Relaxed structures: Ga4PBi3

In Ga4PBi3, a fraction x of the Bi atoms was replaced by Sb. Every composition used one cell of 8 atoms with 3 of these sites, and the atoms and the lattice relaxed.

Ga4PBi3 (P-43m), relaxed in PBEsol+D3(BJ) (GPAW):
{"group": "P-43m", "cell": {"a": 6.039}, "sites": [["Bi", "3c", 0, 0.5, 0.5], ["Ga", "4e", 0.2323, 0.2323, 0.2323], ["P", "1a", 0, 0, 0]]}

Ga4PBi3 (P-43m), relaxed in rSCAN (VASP):
{"group": "P-43m", "cell": {"a": 6.13}, "sites": [["Bi", "3c", 0, 0.5, 0.5], ["Ga", "4e", 0.2315, 0.2315, 0.2315], ["P", "1a", 0, 0, 0]]}

Ga4PBi3 (P-43m), relaxed in LDA (SIESTA):
{"group": "P-43m", "cell": {"a": 6.075}, "sites": [["Bi", "3c", 0, 0.5, 0.5], ["Ga", "4e", 0.2315, 0.2315, 0.2315], ["P", "1a", 0, 0, 0]]}

Ga4PBi2Sb (P-42m), relaxed in PBEsol (VASP):
{"group": "P-42m", "cell": {"a": 6.028, "c": 6.083}, "sites": [["Bi", "2f", 0, 0.5, 0.5], ["Ga", "4n", 0.2351, 0.2351, 0.7717], ["P", "1a", 0, 0, 0], ["Sb", "1d", 0.5, 0.5, 0]]}

Ga4PBi2Sb (P-42m), relaxed in PBEsol+D3(BJ) (GPAW):
{"group": "P-42m", "cell": {"a": 5.975, "c": 6.018}, "sites": [["Bi", "2f", 0, 0.5, 0.5], ["Ga", "4n", 0.2361, 0.2361, 0.7706], ["P", "1a", 0, 0, 0], ["Sb", "1d", 0.5, 0.5, 0]]}

Ga4PBi2Sb (P-42m), relaxed in rSCAN (VASP):
{"group": "P-42m", "cell": {"a": 6.056, "c": 6.105}, "sites": [["Bi", "2f", 0, 0.5, 0.5], ["Ga", "4n", 0.235, 0.235, 0.7723], ["P", "1a", 0, 0, 0], ["Sb", "1d", 0.5, 0.5, 0]]}

Ga4PBi2Sb (P-42m), relaxed in rMS-RPBEl (VASP):
{"group": "P-42m", "cell": {"a": 6.058, "c": 6.186}, "sites": [["Bi", "2f", 0, 0.5, 0.5], ["Ga", "4n", 0.2363, 0.2363, 0.7717], ["P", "1a", 0, 0, 0], ["Sb", "1d", 0.5, 0.5, 0]]}

Ga4PBi2Sb (P-42m), relaxed in LDA (SIESTA):
{"group": "P-42m", "cell": {"a": 6.003, "c": 6.053}, "sites": [["Bi", "2f", 0, 0.5, 0.5], ["Ga", "4n", 0.2356, 0.2356, 0.7715], ["P", "1a", 0, 0, 0], ["Sb", "1d", 0.5, 0.5, 0]]}

Ga4PBiSb2 (P-42m), relaxed in PBEsol (VASP):
{"group": "P-42m", "cell": {"a": 6.005, "c": 5.973}, "sites": [["Bi", "1d", 0.5, 0.5, 0], ["Ga", "4n", 0.2321, 0.2321, 0.2388], ["P", "1a", 0, 0, 0], ["Sb", "2f", 0, 0.5, 0.5]]}

Ga4PBiSb2 (P-42m), relaxed in PBEsol+D3(BJ) (GPAW):
{"group": "P-42m", "cell": {"a": 5.95, "c": 5.921}, "sites": [["Bi", "1d", 0.5, 0.5, 0], ["Ga", "4n", 0.2331, 0.2331, 0.2396], ["P", "1a", 0, 0, 0], ["Sb", "2f", 0, 0.5, 0.5]]}

Ga4PBiSb2 (P-42m), relaxed in rMS-RPBEl (VASP):
{"group": "P-42m", "cell": {"a": 6.037, "c": 6.081}, "sites": [["Bi", "1d", 0.5, 0.5, 0], ["Ga", "4n", 0.2326, 0.2326, 0.2401], ["P", "1a", 0, 0, 0], ["Sb", "2f", 0, 0.5, 0.5]]}

Ga4PBiSb2 (P-42m), relaxed in LDA (SIESTA):
{"group": "P-42m", "cell": {"a": 5.977, "c": 5.945}, "sites": [["Bi", "1d", 0.5, 0.5, 0], ["Ga", "4n", 0.2324, 0.2324, 0.2394], ["P", "1a", 0, 0, 0], ["Sb", "2f", 0, 0.5, 0.5]]}

Ga4PSb3 (P-43m), relaxed in r2SCAN (VASP):
{"group": "P-43m", "cell": {"a": 5.963}, "sites": [["Ga", "4e", 0.2361, 0.2361, 0.2361], ["P", "1a", 0, 0, 0], ["Sb", "3c", 0, 0.5, 0.5]]}

Ga4PSb3 (P-43m), relaxed in PBEsol+D3(BJ) (GPAW):
{"group": "P-43m", "cell": {"a": 5.892}, "sites": [["Ga", "4e", 0.2366, 0.2366, 0.2366], ["P", "1a", 0, 0, 0], ["Sb", "3c", 0, 0.5, 0.5]]}

Ga4PSb3 (P-43m), relaxed in rMS-RPBEl (VASP):
{"group": "P-43m", "cell": {"a": 5.983}, "sites": [["Ga", "4e", 0.2352, 0.2352, 0.2352], ["P", "1a", 0, 0, 0], ["Sb", "3c", 0, 0.5, 0.5]]}
